Relaxed structures: Ir2Ni

One point defect at a time was put into Ir2Ni: Ni vacancy; Ir vacancy (site 1 of 2); Ir vacancy (site 2 of 2). The perfect cell has 24 atoms. Its lattice was held, and the atoms relaxed.

A neutral Ni vacancy in Ir2Ni (Pnma), 24-atom cell, relaxed in r2SCAN:
23
Lattice="-5.2927 3.7561 0 5.2927 3.7561 0 0 -3.7561 -7.9031" pbc="T T T"
Ir -3.383 -0.933 -7.278
Ir 1.91 -0.945 -7.278
Ni -0.688 -0.942 -7.21
Ni -0.688 2.82 -7.21
Ir -4.69 0.939 -5.922
Ir -2.03 0.939 -5.899
Ir 0.601 0.939 -5.944
Ir 3.252 0.939 -5.915
Ir -0.733 -0.916 -4.564
Ni -3.308 2.8 -4.629
Ir -0.733 2.794 -4.564
Ni 1.985 2.835 -4.629
Ir 0.712 0.939 -3.333
Ir 0.779 4.695 -3.314
Ni 3.34 0.939 -3.247
Ir -3.255 2.799 -2.007
Ir -0.632 2.796 -1.975
Ir 2.037 2.835 -2.007
Ir 4.661 2.839 -1.975
Ni 0.671 0.939 -0.707
Ni 0.689 4.695 -0.7
Ir -1.917 4.695 -0.632
Ir 3.379 4.695 -0.644

A neutral Ni vacancy in Ir2Ni (Pnma), 24-atom cell, relaxed in PBEsol:
23
Lattice="-5.2744 3.7401 0 5.2744 3.7401 0 0 -3.7401 -7.8811" pbc="T T T"
Ir -3.364 -0.929 -7.255
Ir 1.91 -0.941 -7.255
Ni -0.684 -0.938 -7.187
Ni -0.684 2.808 -7.187
Ir -4.666 0.935 -5.904
Ir -2.016 0.935 -5.883
Ir 0.609 0.935 -5.922
Ir 3.25 0.935 -5.903
Ir -0.728 -0.912 -4.553
Ni -3.301 2.791 -4.622
Ir -0.728 2.782 -4.553
Ni 1.973 2.819 -4.622
Ir 0.705 0.935 -3.319
Ir 0.768 4.675 -3.303
Ni 3.327 0.935 -3.24
Ir -3.251 2.787 -1.997
Ir -0.635 2.785 -1.971
Ir 2.024 2.823 -1.997
Ir 4.64 2.825 -1.971
Ni 0.671 0.935 -0.706
Ni 0.686 4.675 -0.698
Ir -1.915 4.675 -0.634
Ir 3.364 4.675 -0.647

A neutral Ir vacancy (site 1 of 2) in Ir2Ni (Pnma), 24-atom cell, relaxed in r2SCAN:
23
Lattice="-5.2927 3.7561 0 5.2927 3.7561 0 0 -3.7561 -7.9031" pbc="T T T"
Ir 1.915 -0.957 -7.265
Ir -3.378 -0.921 -7.265
Ni -0.722 -0.905 -7.177
Ni -0.722 2.783 -7.177
Ir -4.636 0.939 -5.972
Ir 0.579 0.939 -5.918
Ir 3.255 0.939 -5.903
Ni -3.302 2.799 -4.679
Ni 1.991 2.836 -4.679
Ir -0.717 -0.923 -4.598
Ir -0.717 2.801 -4.598
Ir 0.723 4.695 -3.378
Ni -1.946 0.939 -3.266
Ir 0.7 0.939 -3.317
Ni 3.311 0.939 -3.25
Ir -3.255 2.794 -2.005
Ir 2.037 2.84 -2.005
Ir -0.605 2.829 -1.941
Ir 4.688 2.806 -1.941
Ni 0.721 0.939 -0.7
Ni 0.658 4.695 -0.658
Ir -1.938 4.695 -0.616
Ir 3.393 4.695 -0.616

A neutral Ir vacancy (site 1 of 2) in Ir2Ni (Pnma), 24-atom cell, relaxed in PBEsol:
23
Lattice="-5.2744 3.7401 0 5.2744 3.7401 0 0 -3.7401 -7.8811" pbc="T T T"
Ir 1.92 -0.957 -7.239
Ir -3.354 -0.913 -7.239
Ni -0.712 -0.908 -7.163
Ni -0.712 2.778 -7.163
Ir -4.612 0.935 -5.949
Ir 0.586 0.935 -5.904
Ir 3.253 0.935 -5.891
Ni -3.291 2.787 -4.66
Ni 1.984 2.823 -4.66
Ir -0.711 -0.917 -4.592
Ir -0.711 2.787 -4.592
Ir 0.709 4.675 -3.36
Ni -1.945 0.935 -3.256
Ir 0.697 0.935 -3.309
Ni 3.302 0.935 -3.238
Ir -3.255 2.785 -1.992
Ir 2.019 2.825 -1.992
Ir -0.615 2.815 -1.945
Ir 4.66 2.795 -1.945
Ni 0.71 0.935 -0.699
Ni 0.664 4.675 -0.66
Ir -1.932 4.675 -0.611
Ir 3.373 4.675 -0.62

A neutral Ir vacancy (site 2 of 2) in Ir2Ni (Pnma), 24-atom cell, relaxed in r2SCAN:
23
Lattice="-5.2927 3.7561 0 5.2927 3.7561 0 0 -3.7561 -7.9031" pbc="T T T"
Ir -3.354 -0.966 -7.288
Ir 1.939 -0.912 -7.288
Ni -0.707 -0.963 -7.228
Ni -0.707 2.841 -7.228
Ir -4.69 0.939 -5.98
Ir 3.262 0.939 -5.996
Ir -2.024 0.939 -5.916
Ir 0.644 0.939 -5.948
Ir -0.694 -0.926 -4.595
Ni -3.319 2.799 -4.641
Ir -0.694 2.804 -4.595
Ni 1.973 2.835 -4.641
Ir 0.708 0.939 -3.285
Ni 3.312 0.939 -3.266
Ir 0.705 4.695 -3.288
Ni -1.978 0.939 -3.183
Ir -0.644 2.807 -1.955
Ir 4.649 2.828 -1.955
Ir -3.249 2.799 -1.944
Ir 2.044 2.836 -1.944
Ni 0.656 0.939 -0.712
Ni 0.707 4.695 -0.701
Ir -1.911 4.695 -0.632

A neutral Ir vacancy (site 2 of 2) in Ir2Ni (Pnma), 24-atom cell, relaxed in PBEsol:
23
Lattice="-5.2744 3.7401 0 5.2744 3.7401 0 0 -3.7401 -7.8811" pbc="T T T"
Ir -3.336 -0.964 -7.267
Ir 1.939 -0.906 -7.267
Ni -0.699 -0.957 -7.209
Ni -0.699 2.827 -7.209
Ir -4.664 0.935 -5.956
Ir 3.259 0.935 -5.982
Ir -2.013 0.935 -5.901
Ir 0.645 0.935 -5.929
Ir -0.69 -0.924 -4.583
Ni -3.31 2.791 -4.629
Ir -0.69 2.794 -4.583
Ni 1.965 2.819 -4.629
Ir 0.702 0.935 -3.276
Ni 3.3 0.935 -3.257
Ir 0.695 4.675 -3.276
Ni -1.974 0.935 -3.182
Ir -0.648 2.791 -1.95
Ir 4.626 2.819 -1.95
Ir -3.244 2.784 -1.94
Ir 2.03 2.827 -1.94
Ni 0.66 0.935 -0.703
Ni 0.698 4.675 -0.696
Ir -1.913 4.675 -0.633
